Sr3NiTa2O9 (P-3m1)

The starting structure is that of Sr3ZnTa2O9 (P-3m1), with Zn replaced by Ni.

Method
VASP relaxed the atoms and the lattice in PBE+U, with PBE PAW potentials (O, Ni_pv, Sr_sv, Ta_pv), a 520 eV cutoff, Gaussian smearing of 0.05 eV, U = 6.2 eV on Ni d and 5×5×3 k-points along the computed cell's own vectors. r2SCAN was run once at that geometry, with no U, from the same starting spins. The spins are collinear and spin–orbit coupling is left out, so no moment has an orbital part. An atom's moment is the part within a sphere round it, so the atoms' moments needn't add up to the cell's. In a test, such moments on V to Ni lay typically 0.2 to 0.4 μB from measured ordered moments.

Computing times, on virtual CPUs of a shared Intel Xeon server
Method | k-points | Work | Runs | Total CPU time
PBE+U (VASP) | 5×5×3 | 1 cell of 15 atoms, relaxed | 2 | 7.2 min
r2SCAN (VASP) | 5×5×3 | 1 cell of 15 atoms, fixed geometry | 1 | 12 min
A total includes any relaxation, mostly from another method's geometry, and further runs for band edges, spin states, other properties or references, whose cells and meshes can differ.

The PBE+U formation energy is against the pure elements, each relaxed by the same method but with no U on Ni. It includes the fitted corrections of Wang et al. (2021) that the Materials Project uses: −0.687 eV for each O and −2.541 eV for each Ni. In a test on known compounds, such values lay typically 0.05 eV per atom from measured enthalpies, and over 0.18 in one case of ten. It doesn't show whether the crystal is stable against other compounds.

Structure
The crystal is trigonal, P-3m1 (No. 164), with a = 5.698 Å, c = 7.014 Å. These and the sites are of the conventional cell, and the computed one has 15 atoms.

Element | Site | Position | Spin moment in PBE+U (μB) | Spin moment in r2SCAN (μB)
O | 3e | 0, 1/2, 0 | 0.00 | 0.00
O | 6i | 0.1691, 0.3383, 0.3276 | 0.03 | 0.04
Ni | 1b | 0, 0, 1/2 | 1.80 | 1.70
Sr | 1a | 0, 0, 0 | 0.00 | 0.00
Sr | 2d | 2/3, 1/3, 0.3399 | 0.00 | 0.00
Ta | 2d | 1/3, 2/3, 0.1782 | 0.02 | 0.03

Results
Property | Method and value
Net spin moment of the 15-atom cell | PBE+U gives 2.00 μB, r2SCAN gives 2.00 μB
Formation energy | PBE+U gives −3.190 eV/atom
Volume | PBE+U gives 13.15 Å³ per atom

In PBE+U the state given has parallel spins, and a gap at the computed k-points. Its spins started with sizes of 3 μB on Ni. The crystal was relaxed from a start with parallel spins. No other order was tried, so the true one is left open. The relaxation kept the symmetry of the atoms and their starting spins. Any distortions of under 0.02 Å were then averaged out.